Relaxed structures: PtSe2

In strained PtSe2, one Se atom in 18 was replaced by P, As or Bi. All runs used one cell of 27 atoms, in which the atoms and the lattice normal to the strained plane relaxed.

P substituting for Se in PtSe2 (P-3m1), under +1.6% of biaxial strain in the (0001) plane, 1 in 18, relaxed in PBE+D3(BJ) (VASP):
{"group": "R3m", "cell": {"a": 11.497, "c": 14.052}, "sites": [["P", "3a", 0, 0, 0.1432], ["Pt", "9b", 0.1089, 0.2178, 0.2197], ["Pt", "9b", 0.1104, 0.5552, 0.2225], ["Pt", "9b", 0.1111, 0.2221, 0.8889], ["Se", "3a", 0, 0, 0.468], ["Se", "3a", 0, 0, 0.8005], ["Se", "9b", 0.2192, 0.1096, 0.9783], ["Se", "9b", 0.2199, 0.1099, 0.3088], ["Se", "9b", 0.2207, 0.1103, 0.6441], ["Se", "18c", 0.0001, 0.3339, 0.4669]]}

As substituting for Se in PtSe2 (P-3m1), under +1.6% of biaxial strain in the (0001) plane, 1 in 18, relaxed in PBE+D3(BJ) (VASP):
{"group": "R3m", "cell": {"a": 11.497, "c": 14.12}, "sites": [["As", "3a", 0, 0, 0.5325], ["Pt", "9b", 0.222, 0.111, 0.446], ["Pt", "9b", 0.2221, 0.4441, 0.4445], ["Pt", "9b", 0.2222, 0.1111, 0.1102], ["Se", "3a", 0, 0, 0.1984], ["Se", "3a", 0, 0, 0.8658], ["Se", "9b", 0.1093, 0.2186, 0.021], ["Se", "9b", 0.1095, 0.2189, 0.3589], ["Se", "9b", 0.1097, 0.2194, 0.6891], ["Se", "18c", 0.0006, 0.3335, 0.8657]]}

Bi substituting for Se in PtSe2 (P-3m1), under +1.6% of biaxial strain in the (0001) plane, 1 in 18, relaxed in PBE+D3(BJ) (VASP):
{"group": "R3m", "cell": {"a": 11.497, "c": 14.427}, "sites": [["Bi", "3a", 0, 0, 0.5458], ["Pt", "9b", 0.2187, 0.4374, 0.1093], ["Pt", "9b", 0.2197, 0.1099, 0.1096], ["Pt", "9b", 0.2216, 0.4432, 0.4455], ["Se", "3a", 0, 0, 0.198], ["Se", "3a", 0, 0, 0.866], ["Se", "9b", 0.1066, 0.2131, 0.0182], ["Se", "9b", 0.1092, 0.2185, 0.36], ["Se", "9b", 0.1109, 0.2218, 0.6933], ["Se", "18c", 0.0024, 0.3354, 0.8637]]}
